Relaxed structures: Ca2CdTeO6

In Ca2CdTeO6, every Te atom was replaced by S, Se or W. Each began in the structure of Ca2CdTeO6, and the atoms and the lattice relaxed within its symmetry.

Ca2CdWO6 (R3), relaxed in PBEsol:
{"group": "R3", "cell": {"a": 5.612, "c": 14.299}, "sites": [["Ca", "3a", 0, 0, 0.4881], ["Ca", "3a", 0, 0, 0.9857], ["Cd", "3a", 0, 0, 0.7595], ["O", "9b", 0.0269, 0.7445, 0.3602], ["O", "9b", 0.0739, 0.3533, 0.8719], ["W", "3a", 0, 0, 0.2714]]}
